Computed properties of As2Se5 (C2/m)

As2Se5 was derived from As2Te5 (C2/m) by replacing Te by Se.

The geometry is from rev-vdW-DF2 (VASP, 370 eV cutoff) under symmetry constraints.

Computing times, on virtual CPUs of a shared Intel Xeon server
Method | k-points | One run
rev-vdW-DF2 (VASP) | 9×9×9 | not given
r2SCAN+D3(BJ) (GPAW) | 9×9×9 | 8.5 min on 8 CPUs
TM (VASP) | 9×9×9 | not given
HSE06+D3(BJ) (VASP) | 10×10×10 | not given
RPA@r2SCAN (VASP) | n/a | not given
One run is the wall time to compute the 7-atom cell from scratch, at fixed geometry with those k-points, plus any analysis of its bands, orbitals and charges, which differs between methods. HSE06+D3(BJ) (VASP) takes its exact exchange from every second k-point along each axis. The RPA's time for a cell covers about twenty starts of its program, on the primitive cell and several k-meshes, which count as one run.

The cell's proportions changed by 30% as it relaxed. The density of states is a broadened average over interpolated bands, and can be 20% or more from the value at the Fermi level itself.

The crystal is monoclinic (C2/m). Its primitive cell in JSON:
{"lattice_angstrom": [[0.0, -3.6899, 0.0], [-3.268, 1.8449, -5.5564], [4.8682, 1.8449, -6.3224]], "species": ["As", "As", "Se", "Se", "Se", "Se", "Se"], "fractional": [[0.7058, 0.5762, 0.8353], [0.2942, 0.4238, 0.1647], [0.0, 0.0, 0.0], [0.7954, 0.223, 0.3678], [0.2046, 0.777, 0.6322], [0.5012, 0.765, 0.2374], [0.4988, 0.235, 0.7626]]}

Formation energy (eV/atom): rev-vdW-DF2 gives −0.029
Volume per atom (Å³): rev-vdW-DF2 gives 25.15
Density of states at E_F (states/eV per atom): rev-vdW-DF2 gives 0.07

It has no band gap in rev-vdW-DF2, and the states at the Fermi level are mainly Se p.

The RPA's numerical error is about 5 meV per atom in a crystal with a clear gap and 15 in one without, or at times three times that, so it doesn't resolve smaller differences. In RPA@r2SCAN (VASP), at the rev-vdW-DF2 geometry and so with some strain energy, this crystal's formation energy from the elements is −0.021 eV/atom.